Computed properties of AuRhSe2 (P63/mmc)

AuRhSe2 was modelled from AuRhO2 (P63/mmc) by replacing O by Se.

Method
r2SCAN: meta-GGA DFT (VASP), gave the structure
HSE06: hybrid DFT (VASP), at the r2SCAN geometry
PBEsol: plane-wave DFT (GPAW), relaxed for itself
SevenNet-0: machine-learned potential, relaxed for itself

Computing times, on virtual CPUs of a shared Intel Xeon server
Method | k-points | One run
r2SCAN (VASP) | 8×8×2 | not given
r2SCAN (GPAW) | 8×8×2 | 8.4 min on 8 CPUs
PBEsol (GPAW) | 8×8×2 | 1.9 min on 2 CPUs
LAK (VASP) | 8×8×2 | not given
r2SCANh (VASP) | 5×5×1 | not given
HSE06 (VASP) | 5×5×1 | not given
SevenNet-0 | n/a | under 1 s on 1 CPU
One run is the wall time to compute the 8-atom cell from scratch, at fixed geometry with those k-points, plus any analysis of its bands, orbitals and charges, which differs between methods.

Properties
Property | Method and value
Band gap (eV) | r2SCAN gives 0.33, HSE06 gives 0.85, PBEsol gives 0.05
Formation energy (eV/atom) | r2SCAN gives −0.371, PBEsol gives −0.242, SevenNet-0 gives −0.282
Volume per atom (Å³) | r2SCAN gives 22.00, PBEsol gives 21.67, SevenNet-0 gives 23.16
Bulk modulus (GPa) | r2SCAN gives 95, PBEsol gives 96, SevenNet-0 gives 87
Harmonic-mean electron mass (m_e) | r2SCAN gives 0.293
Harmonic-mean hole mass (m_e) | r2SCAN gives 1.01
Shear modulus (GPa) | r2SCAN gives 27, PBEsol gives 24, SevenNet-0 gives 15
Debye temperature from elasticity (K) | r2SCAN gives 213, PBEsol gives 202, SevenNet-0 gives 161
Highest TO phonon at Γ (cm⁻¹) | PBEsol gives 288, SevenNet-0 gives 231

In r2SCAN the gap is indirect; the conduction edge is mainly Rh d.

Stability
At 0 K, PBEsol finds no imaginary vibration at the zone centre.

Structure
The crystal is hexagonal (P63/mmc). Its primitive cell in fractional coordinates:
a, b, c = 3.721, 3.721, 14.676 Å; α, β, γ = 90°, 90°, 120°
Se 0.3333 0.6667 0.0851
Se 0.6667 0.3333 0.9149
Se 0.6667 0.3333 0.5851
Se 0.3333 0.6667 0.4149
Rh 0 0 0
Rh 0 0 0.5
Au 0.3333 0.6667 0.25
Au 0.6667 0.3333 0.75

Rh has 6 Se at 2.48 Å.